Relaxed structures: Ga2BAs2Sb

In Ga2BAs2Sb, every Ga atom was replaced by Al or In. Each began in the structure of Ga2BAs2Sb, and the atoms and the lattice relaxed within its symmetry.

Ga2BAs2Sb (Imm2), relaxed in WC (GPAW):
{"group": "Imm2", "cell": {"a": 3.896, "b": 11.621, "c": 5.592}, "sites": [["As", "4d", 0, 0.1509, 0.7747], ["B", "2a", 0, 0, 0.9751], ["Ga", "4d", 0, 0.3295, 0.0119], ["Sb", "2b", 0, 0.5, 0.7016]]}

Ga2BAs2Sb (Imm2), relaxed in r2SCAN-L (VASP):
{"group": "Imm2", "cell": {"a": 3.909, "b": 11.659, "c": 5.606}, "sites": [["As", "4d", 0, 0.1516, 0.7735], ["B", "2a", 0, 0, 0.9737], ["Ga", "4d", 0, 0.3288, 0.0127], ["Sb", "2b", 0, 0.5, 0.7039]]}

Ga2BAs2Sb (Imm2), relaxed in revTPSS (VASP):
{"group": "Imm2", "cell": {"a": 3.895, "b": 11.622, "c": 5.586}, "sites": [["As", "4d", 0, 0.1516, 0.7738], ["B", "2a", 0, 0, 0.9738], ["Ga", "4d", 0, 0.3288, 0.0127], ["Sb", "2b", 0, 0.5, 0.7032]]}

Ga2BAs2Sb (Imm2), relaxed in LDA (SIESTA):
{"group": "Imm2", "cell": {"a": 3.877, "b": 11.567, "c": 5.555}, "sites": [["As", "4d", 0, 0.1517, 0.7734], ["B", "2a", 0, 0, 0.9752], ["Ga", "4d", 0, 0.329, 0.0121], ["Sb", "2b", 0, 0.5, 0.7037]]}

Al2BAs2Sb (Imm2), relaxed in r2SCAN (our DFT code):
{"group": "Imm2", "cell": {"a": 3.899, "b": 11.699, "c": 5.625}, "sites": [["Al", "4d", 0, 0.3277, 0.013], ["As", "4d", 0, 0.1515, 0.7735], ["B", "2a", 0, 0, 0.9735], ["Sb", "2b", 0, 0.5, 0.7035]]}

Al2BAs2Sb (Imm2), relaxed in WC (GPAW):
{"group": "Imm2", "cell": {"a": 3.885, "b": 11.676, "c": 5.618}, "sites": [["Al", "4d", 0, 0.328, 0.0121], ["As", "4d", 0, 0.1507, 0.7745], ["B", "2a", 0, 0, 0.975], ["Sb", "2b", 0, 0.5, 0.7018]]}

Al2BAs2Sb (Imm2), relaxed in r2SCAN-L (VASP):
{"group": "Imm2", "cell": {"a": 3.9, "b": 11.691, "c": 5.621}, "sites": [["Al", "4d", 0, 0.3279, 0.013], ["As", "4d", 0, 0.1518, 0.7732], ["B", "2a", 0, 0, 0.9737], ["Sb", "2b", 0, 0.5, 0.704]]}

Al2BAs2Sb (Imm2), relaxed in revTPSS (VASP):
{"group": "Imm2", "cell": {"a": 3.895, "b": 11.706, "c": 5.627}, "sites": [["Al", "4d", 0, 0.3275, 0.0127], ["As", "4d", 0, 0.1511, 0.7742], ["B", "2a", 0, 0, 0.9738], ["Sb", "2b", 0, 0.5, 0.7024]]}

Al2BAs2Sb (Imm2), relaxed in LDA (SIESTA):
{"group": "Imm2", "cell": {"a": 3.876, "b": 11.643, "c": 5.594}, "sites": [["Al", "4d", 0, 0.3279, 0.9879], ["As", "4d", 0, 0.1512, 0.2263], ["B", "2a", 0, 0, 0.0248], ["Sb", "2b", 0, 0.5, 0.2968]]}

In2BAs2Sb (Imm2), relaxed in r2SCAN (our DFT code):
{"group": "Imm2", "cell": {"a": 4.07, "b": 12.155, "c": 5.967}, "sites": [["As", "4d", 0, 0.1448, 0.7855], ["B", "2a", 0, 0, 0.9723], ["In", "4d", 0, 0.3322, 0.0113], ["Sb", "2b", 0, 0.5, 0.6841]]}

In2BAs2Sb (Imm2), relaxed in WC (GPAW):
{"group": "Imm2", "cell": {"a": 4.044, "b": 12.089, "c": 5.934}, "sites": [["As", "4d", 0, 0.1447, 0.2142], ["B", "2a", 0, 0, 0.0256], ["In", "4d", 0, 0.3325, 0.9894], ["Sb", "2b", 0, 0.5, 0.3171]]}

In2BAs2Sb (Imm2), relaxed in r2SCAN-L (VASP):
{"group": "Imm2", "cell": {"a": 4.081, "b": 12.186, "c": 5.989}, "sites": [["As", "4d", 0, 0.1446, 0.7858], ["B", "2a", 0, 0, 0.9727], ["In", "4d", 0, 0.3323, 0.0111], ["Sb", "2b", 0, 0.5, 0.6836]]}

In2BAs2Sb (Imm2), relaxed in revTPSS (VASP):
{"group": "Imm2", "cell": {"a": 4.058, "b": 12.139, "c": 5.971}, "sites": [["As", "4d", 0, 0.1446, 0.7865], ["B", "2a", 0, 0, 0.9736], ["In", "4d", 0, 0.3327, 0.0105], ["Sb", "2b", 0, 0.5, 0.6823]]}

In2BAs2Sb (Imm2), relaxed in LDA (SIESTA):
{"group": "Imm2", "cell": {"a": 4.036, "b": 12.064, "c": 5.909}, "sites": [["As", "4d", 0, 0.1449, 0.785], ["B", "2a", 0, 0, 0.9751], ["In", "4d", 0, 0.3322, 0.0102], ["Sb", "2b", 0, 0.5, 0.6845]]}

Al2BAs2Sb (Imm2), held on the lattice of Ga2BAs2Sb, relaxed in r2SCAN (our DFT code):
{"group": "Imm2", "cell": {"a": 3.898, "b": 11.628, "c": 5.588}, "sites": [["Al", "4d", 0, 0.3276, 0.0133], ["As", "4d", 0, 0.1515, 0.7731], ["B", "2a", 0, 0, 0.9739], ["Sb", "2b", 0, 0.5, 0.7035]]}

Al2BAs2Sb (Imm2), held on the lattice of Ga2BAs2Sb, relaxed in PBEsol (our DFT code):
{"group": "Imm2", "cell": {"a": 3.884, "b": 11.586, "c": 5.571}, "sites": [["Al", "4d", 0, 0.3276, 0.9872], ["As", "4d", 0, 0.1506, 0.2261], ["B", "2a", 0, 0, 0.0252], ["Sb", "2b", 0, 0.5, 0.2983]]}

Al2BAs2Sb (Imm2), held on the lattice of Ga2BAs2Sb, relaxed in WC (GPAW):
{"group": "Imm2", "cell": {"a": 3.896, "b": 11.621, "c": 5.592}, "sites": [["Al", "4d", 0, 0.328, 0.0126], ["As", "4d", 0, 0.1507, 0.774], ["B", "2a", 0, 0, 0.9754], ["Sb", "2b", 0, 0.5, 0.7015]]}

Al2BAs2Sb (Imm2), held on the lattice of Ga2BAs2Sb, relaxed in r2SCAN-L (VASP):
{"group": "Imm2", "cell": {"a": 3.909, "b": 11.659, "c": 5.607}, "sites": [["Al", "4d", 0, 0.3279, 0.0133], ["As", "4d", 0, 0.1519, 0.7728], ["B", "2a", 0, 0, 0.9739], ["Sb", "2b", 0, 0.5, 0.7038]]}

Al2BAs2Sb (Imm2), held on the lattice of Ga2BAs2Sb, relaxed in revTPSS (VASP):
{"group": "Imm2", "cell": {"a": 3.895, "b": 11.622, "c": 5.586}, "sites": [["Al", "4d", 0, 0.3274, 0.0131], ["As", "4d", 0, 0.1511, 0.7736], ["B", "2a", 0, 0, 0.9744], ["Sb", "2b", 0, 0.5, 0.7022]]}

Al2BAs2Sb (Imm2), held on the lattice of Ga2BAs2Sb, relaxed in LDA (SIESTA):
{"group": "Imm2", "cell": {"a": 3.877, "b": 11.567, "c": 5.555}, "sites": [["Al", "4d", 0, 0.3278, 0.0124], ["As", "4d", 0, 0.1512, 0.7732], ["B", "2a", 0, 0, 0.9758], ["Sb", "2b", 0, 0.5, 0.703]]}
